Relaxed structures: Y2Pd4CuGa3

In Y2Pd4CuGa3, one Pd atom in 12 (site 2 of 3) was replaced by Li, Ni or Ag. All runs used one cell of 30 atoms, in which the atoms and the lattice relaxed.

Y2Pd4CuGa3 (C222), relaxed in r2SCAN:
{"group": "C222", "cell": {"a": 5.685, "b": 5.687, "c": 11.087}, "sites": [["Cu", "2c", 0, 0.5, 0.5], ["Ga", "2d", 0, 0, 0.5], ["Ga", "4k", 0.25, 0.25, 0.8652], ["Pd", "2a", 0, 0, 0], ["Pd", "2b", 0, 0.5, 0], ["Pd", "4k", 0.25, 0.25, 0.6426], ["Y", "4k", 0.25, 0.25, 0.2608]]}

Y2Pd4CuGa3 (started in C222), relaxed in PBEsol (doubtful: it relaxed to a cell whose proportions differ from the given one's by over 8%):
{"group": "P-4m2", "cell": {"a": 3.98, "c": 11.076}, "sites": [["Cu", "1c", 0.5, 0.5, 0.5], ["Ga", "1d", 0, 0, 0.5], ["Ga", "2g", 0, 0.5, 0.1355], ["Pd", "1a", 0, 0, 0], ["Pd", "1b", 0.5, 0.5, 0], ["Pd", "2g", 0, 0.5, 0.3568], ["Y", "2g", 0, 0.5, 0.7395]]}

Y2Pd4CuGa3 (C222), relaxed in HSEsol:
{"group": "C222", "cell": {"a": 5.621, "b": 5.624, "c": 11.094}, "sites": [["Cu", "2c", 0, 0.5, 0.5], ["Ga", "2d", 0, 0, 0.5], ["Ga", "4k", 0.25, 0.25, 0.134], ["Pd", "2a", 0, 0, 0], ["Pd", "2b", 0, 0.5, 0], ["Pd", "4k", 0.25, 0.25, 0.3551], ["Y", "4k", 0.25, 0.25, 0.7391]]}

Y2Pd4CuGa3 (C222), relaxed in HSE06:
{"group": "C222", "cell": {"a": 5.679, "b": 5.682, "c": 11.214}, "sites": [["Cu", "2c", 0, 0.5, 0.5], ["Ga", "2d", 0, 0, 0.5], ["Ga", "4k", 0.25, 0.25, 0.1337], ["Pd", "2a", 0, 0, 0], ["Pd", "2b", 0, 0.5, 0], ["Pd", "4k", 0.25, 0.25, 0.3544], ["Y", "4k", 0.25, 0.25, 0.739]]}

Li substituting for Pd (site 2 of 3) in Y2Pd4CuGa3 (C222), 1 in 12, relaxed in r2SCAN:
{"group": "C222", "cell": {"a": 5.668, "b": 17.169, "c": 11.064}, "sites": [["Cu", "2c", 0, 0.5, 0.5], ["Cu", "4h", 0, 0.1719, 0.5], ["Ga", "2d", 0, 0, 0.5], ["Ga", "4h", 0, 0.3271, 0.5], ["Ga", "4k", 0.25, 0.25, 0.1258], ["Ga", "8l", 0.2457, 0.0817, 0.8598], ["Li", "2b", 0, 0.5, 0], ["Pd", "2a", 0, 0, 0], ["Pd", "4g", 0, 0.1632, 0], ["Pd", "4g", 0, 0.3393, 0], ["Pd", "4k", 0.25, 0.25, 0.3489], ["Pd", "8l", 0.2481, 0.4137, 0.6363], ["Y", "4k", 0.25, 0.25, 0.7492], ["Y", "8l", 0.2495, 0.0845, 0.264]]}

Li substituting for Pd (site 2 of 3) in Y2Pd4CuGa3 (C222), 1 in 12, relaxed in PBEsol (doubtful: it relaxed to a cell whose proportions differ from the given one's by over 8%):
{"group": "C222", "cell": {"a": 5.608, "b": 16.912, "c": 11.103}, "sites": [["Cu", "2c", 0, 0.5, 0.5], ["Cu", "4h", 0, 0.1705, 0.5], ["Ga", "2d", 0, 0, 0.5], ["Ga", "4h", 0, 0.3282, 0.5], ["Ga", "4k", 0.25, 0.25, 0.1289], ["Ga", "8l", 0.2463, 0.0819, 0.8602], ["Li", "2b", 0, 0.5, 0], ["Pd", "2a", 0, 0, 0], ["Pd", "4g", 0, 0.1641, 0], ["Pd", "4g", 0, 0.3384, 0], ["Pd", "4k", 0.25, 0.25, 0.35], ["Pd", "8l", 0.2477, 0.4143, 0.6389], ["Y", "4k", 0.25, 0.25, 0.7476], ["Y", "8l", 0.2486, 0.0844, 0.2642]]}

Li substituting for Pd (site 2 of 3) in Y2Pd4CuGa3 (C222), 1 in 12, relaxed in HSEsol:
{"group": "C222", "cell": {"a": 5.607, "b": 16.969, "c": 11.078}, "sites": [["Cu", "2c", 0, 0.5, 0.5], ["Cu", "4h", 0, 0.1723, 0.5], ["Ga", "2d", 0, 0, 0.5], ["Ga", "4h", 0, 0.3263, 0.5], ["Ga", "4k", 0.25, 0.25, 0.1239], ["Ga", "8l", 0.2443, 0.0815, 0.8595], ["Li", "2b", 0, 0.5, 0], ["Pd", "2a", 0, 0, 0], ["Pd", "4g", 0, 0.1629, 0], ["Pd", "4g", 0, 0.3402, 0], ["Pd", "4k", 0.25, 0.25, 0.3457], ["Pd", "8l", 0.2469, 0.4132, 0.6378], ["Y", "4k", 0.25, 0.25, 0.7512], ["Y", "8l", 0.2489, 0.0847, 0.265]]}

Li substituting for Pd (site 2 of 3) in Y2Pd4CuGa3 (C222), 1 in 12, relaxed in HSE06:
{"group": "C222", "cell": {"a": 5.665, "b": 17.147, "c": 11.192}, "sites": [["Cu", "2c", 0, 0.5, 0.5], ["Cu", "4h", 0, 0.172, 0.5], ["Ga", "2d", 0, 0, 0.5], ["Ga", "4h", 0, 0.327, 0.5], ["Ga", "4k", 0.25, 0.25, 0.1242], ["Ga", "8l", 0.244, 0.0817, 0.86], ["Li", "2b", 0, 0.5, 0], ["Pd", "2a", 0, 0, 0], ["Pd", "4g", 0, 0.1632, 0], ["Pd", "4g", 0, 0.3401, 0], ["Pd", "4k", 0.25, 0.25, 0.3458], ["Pd", "8l", 0.2476, 0.4135, 0.6387], ["Y", "4k", 0.25, 0.25, 0.7502], ["Y", "8l", 0.2496, 0.0846, 0.2643]]}

Ni substituting for Pd (site 2 of 3) in Y2Pd4CuGa3 (C222), 1 in 12, relaxed in r2SCAN:
{"group": "C222", "cell": {"a": 5.668, "b": 16.973, "c": 11.069}, "sites": [["Cu", "2c", 0, 0.5, 0.5], ["Cu", "4h", 0, 0.168, 0.5], ["Ga", "2d", 0, 0, 0.5], ["Ga", "4h", 0, 0.3318, 0.5], ["Ga", "4k", 0.25, 0.25, 0.1317], ["Ga", "8l", 0.2391, 0.4211, 0.8668], ["Ni", "2b", 0, 0.5, 0], ["Pd", "2a", 0, 0, 0], ["Pd", "4g", 0, 0.165, 0], ["Pd", "4g", 0, 0.3355, 0], ["Pd", "4k", 0.25, 0.25, 0.3542], ["Pd", "8l", 0.2493, 0.4157, 0.6427], ["Y", "4k", 0.25, 0.25, 0.7452], ["Y", "8l", 0.2467, 0.0835, 0.2592]]}

Ni substituting for Pd (site 2 of 3) in Y2Pd4CuGa3 (C222), 1 in 12, relaxed in PBEsol (doubtful: it relaxed to a cell whose proportions differ from the given one's by over 8%):
{"group": "C222", "cell": {"a": 5.603, "b": 16.794, "c": 11.081}, "sites": [["Cu", "2c", 0, 0.5, 0.5], ["Cu", "4h", 0, 0.1677, 0.5], ["Ga", "2d", 0, 0, 0.5], ["Ga", "4h", 0, 0.332, 0.5], ["Ga", "4k", 0.25, 0.25, 0.1327], ["Ga", "8l", 0.2393, 0.421, 0.866], ["Ni", "2b", 0, 0.5, 0], ["Pd", "2a", 0, 0, 0], ["Pd", "4g", 0, 0.165, 0], ["Pd", "4g", 0, 0.3355, 0], ["Pd", "4k", 0.25, 0.25, 0.3537], ["Pd", "8l", 0.249, 0.4158, 0.6438], ["Y", "4k", 0.25, 0.25, 0.7451], ["Y", "8l", 0.2462, 0.0837, 0.2594]]}

Ni substituting for Pd (site 2 of 3) in Y2Pd4CuGa3 (C222), 1 in 12, relaxed in HSEsol:
{"group": "C222", "cell": {"a": 5.597, "b": 16.774, "c": 11.095}, "sites": [["Cu", "2c", 0, 0.5, 0.5], ["Cu", "4h", 0, 0.1678, 0.5], ["Ga", "2d", 0, 0, 0.5], ["Ga", "4h", 0, 0.3314, 0.5], ["Ga", "4k", 0.25, 0.25, 0.1307], ["Ga", "8l", 0.2391, 0.4211, 0.8675], ["Ni", "2b", 0, 0.5, 0], ["Pd", "2a", 0, 0, 0], ["Pd", "4g", 0, 0.165, 0], ["Pd", "4g", 0, 0.3357, 0], ["Pd", "4k", 0.25, 0.25, 0.3515], ["Pd", "8l", 0.248, 0.4156, 0.6452], ["Y", "4k", 0.25, 0.25, 0.7452], ["Y", "8l", 0.2457, 0.0837, 0.2601]]}

Ni substituting for Pd (site 2 of 3) in Y2Pd4CuGa3 (C222), 1 in 12, relaxed in HSE06:
{"group": "C222", "cell": {"a": 5.656, "b": 16.947, "c": 11.213}, "sites": [["Cu", "2c", 0, 0.5, 0.5], ["Cu", "4h", 0, 0.1677, 0.5], ["Ga", "2d", 0, 0, 0.5], ["Ga", "4h", 0, 0.3317, 0.5], ["Ga", "4k", 0.25, 0.25, 0.1307], ["Ga", "8l", 0.2394, 0.4209, 0.8678], ["Ni", "2b", 0, 0.5, 0], ["Pd", "2a", 0, 0, 0], ["Pd", "4g", 0, 0.1651, 0], ["Pd", "4g", 0, 0.3357, 0], ["Pd", "4k", 0.25, 0.25, 0.3511], ["Pd", "8l", 0.2483, 0.4157, 0.646], ["Y", "4k", 0.25, 0.25, 0.7447], ["Y", "8l", 0.246, 0.0837, 0.2599]]}

Ag substituting for Pd (site 2 of 3) in Y2Pd4CuGa3 (C222), 1 in 12, relaxed in r2SCAN:
{"group": "C222", "cell": {"a": 5.712, "b": 17.096, "c": 11.094}, "sites": [["Ag", "2b", 0, 0.5, 0], ["Cu", "2c", 0, 0.5, 0.5], ["Cu", "4h", 0, 0.1694, 0.5], ["Ga", "2d", 0, 0, 0.5], ["Ga", "4h", 0, 0.3304, 0.5], ["Ga", "4k", 0.25, 0.25, 0.1324], ["Ga", "8l", 0.2408, 0.0847, 0.861], ["Pd", "2a", 0, 0, 0], ["Pd", "4g", 0, 0.1665, 0], ["Pd", "4g", 0, 0.3351, 0], ["Pd", "4k", 0.25, 0.25, 0.3543], ["Pd", "8l", 0.2495, 0.4154, 0.6388], ["Y", "4k", 0.25, 0.25, 0.7416], ["Y", "8l", 0.2484, 0.4165, 0.2638]]}

Ag substituting for Pd (site 2 of 3) in Y2Pd4CuGa3 (C222), 1 in 12, relaxed in PBEsol (doubtful: it relaxed to a cell whose proportions differ from the given one's by over 8%):
{"group": "C222", "cell": {"a": 5.652, "b": 16.873, "c": 11.106}, "sites": [["Ag", "2b", 0, 0.5, 0], ["Cu", "2c", 0, 0.5, 0.5], ["Cu", "4h", 0, 0.1686, 0.5], ["Ga", "2d", 0, 0, 0.5], ["Ga", "4h", 0, 0.3313, 0.5], ["Ga", "4k", 0.25, 0.25, 0.1342], ["Ga", "8l", 0.2412, 0.0848, 0.8608], ["Pd", "2a", 0, 0, 0], ["Pd", "4g", 0, 0.1669, 0], ["Pd", "4g", 0, 0.3347, 0], ["Pd", "4k", 0.25, 0.25, 0.3546], ["Pd", "8l", 0.2497, 0.4158, 0.6405], ["Y", "4k", 0.25, 0.25, 0.7406], ["Y", "8l", 0.2485, 0.4165, 0.2636]]}

Ag substituting for Pd (site 2 of 3) in Y2Pd4CuGa3 (C222), 1 in 12, relaxed in HSEsol:
{"group": "C222", "cell": {"a": 5.649, "b": 16.853, "c": 11.125}, "sites": [["Ag", "2b", 0, 0.5, 0], ["Cu", "2c", 0, 0.5, 0.5], ["Cu", "4h", 0, 0.1693, 0.5], ["Ga", "2d", 0, 0, 0.5], ["Ga", "4h", 0, 0.3305, 0.5], ["Ga", "4k", 0.25, 0.25, 0.1319], ["Ga", "8l", 0.24, 0.0848, 0.8613], ["Pd", "2a", 0, 0, 0], ["Pd", "4g", 0, 0.1666, 0], ["Pd", "4g", 0, 0.3352, 0], ["Pd", "4k", 0.25, 0.25, 0.3519], ["Pd", "8l", 0.2495, 0.4153, 0.6411], ["Y", "4k", 0.25, 0.25, 0.7412], ["Y", "8l", 0.2484, 0.4165, 0.2644]]}

Ag substituting for Pd (site 2 of 3) in Y2Pd4CuGa3 (C222), 1 in 12, relaxed in HSE06:
{"group": "C222", "cell": {"a": 5.711, "b": 17.036, "c": 11.239}, "sites": [["Ag", "2b", 0, 0.5, 0], ["Cu", "2c", 0, 0.5, 0.5], ["Cu", "4h", 0, 0.1694, 0.5], ["Ga", "2d", 0, 0, 0.5], ["Ga", "4h", 0, 0.3306, 0.5], ["Ga", "4k", 0.25, 0.25, 0.1315], ["Ga", "8l", 0.2394, 0.085, 0.8615], ["Pd", "2a", 0, 0, 0], ["Pd", "4g", 0, 0.1667, 0], ["Pd", "4g", 0, 0.3352, 0], ["Pd", "4k", 0.25, 0.25, 0.3513], ["Pd", "8l", 0.2496, 0.4153, 0.6417], ["Y", "4k", 0.25, 0.25, 0.741], ["Y", "8l", 0.2481, 0.4165, 0.2644]]}
